PNSe (I212121)

PNSe was derived from PNO (I212121) by replacing O by Se.

Method
Structure relaxed by r2SCAN in our DFT code. Also run on that structure: the hybrid HSE06 (VASP) and RPA@r2SCAN (VASP). Relaxed separately: PBEsol (VASP).

Computing times, on virtual CPUs of a shared AMD EPYC server
Method | k-points | One run
r2SCAN (our DFT code) | 6×6×6 | 36 s on 1 CPU
PBEsol (VASP) | 6×6×6 | not given
r2SCAN (our DFT code, second run) | 6×6×6 | 28 s on 1 CPU
TASK (VASP) | 6×6×6 | not given
DD-r2SCANH (VASP) | 4×4×4 | not given
HSE06 (VASP) | 4×4×4 | not given
RPA@r2SCAN (VASP) | n/a | not given
One run is the wall time to compute the 6-atom cell from scratch, at fixed geometry with those k-points, plus any analysis of its bands, orbitals and charges, which differs between methods. One run of DD-r2SCANH (VASP) leaves out the run for its permittivity. The RPA's time for a cell covers about twenty starts of its program, on the primitive cell and several k-meshes, which count as one run.

The cell's proportions changed by 31% as it relaxed. The formation energy's elemental references include orthorhombic P. The RPA's numerical error is about 5 meV per atom in a crystal with a clear gap and 15 in one without, or at times three times that, so it doesn't resolve smaller differences.

Structure
Orthorhombic, I212121 (No. 24), with a = 4.826 Å, b = 5.891 Å, c = 8.302 Å
N 4b (1/4, 0.137, 0)
Se 4a (0.762, 0, 1/4)
P 4c (0, 1/4, 0.097)

P has 2 N at 1.60 and 2 Se at 2.26 Å.

Properties
Band gap (eV): r2SCAN gives 2.20, HSE06 gives 2.84, PBEsol gives 1.61
Formation energy (eV/atom): r2SCAN gives −0.087, PBEsol gives −0.079, RPA@r2SCAN gives 0.042
Volume per atom (Å³): r2SCAN gives 19.67, PBEsol gives 19.29
Mean static permittivity: r2SCAN gives 9.0, PBEsol gives 10.1
Bulk modulus (GPa): PBEsol gives 29
Harmonic-mean electron mass (m_e): PBEsol gives 0.633
Harmonic-mean hole mass (m_e): r2SCAN gives 0.91, PBEsol gives 0.86
Long-wavelength refractive index: r2SCAN gives 2.32, PBEsol gives 2.47

In r2SCAN the valence edge is mainly Se p; the conduction edge is mainly Se p and P p. TASK in the program GPAW has no result, as it didn't converge within the allowed steps. The cohesive energies that follow leave out zero-point motion and spin-orbit coupling. Auxiliary-field quantum Monte Carlo (AFQMC, in our DFT code with VASP) gives a cohesive energy of 3.66 ± 0.06 eV/atom at the r2SCAN geometry, while PBEsol gives 4.15, r2SCAN gives 3.64, Hartree-Fock gives 1.40 and the RPA on Hartree-Fock's orbitals gives 3.15.

Stability
At 0 K, r2SCAN finds no imaginary vibration at the zone centre, though the machine-learned potential MACE-MPA-0 finds it unstable, with imaginary vibration in a supercell of 48 atoms (down to 32i cm⁻¹).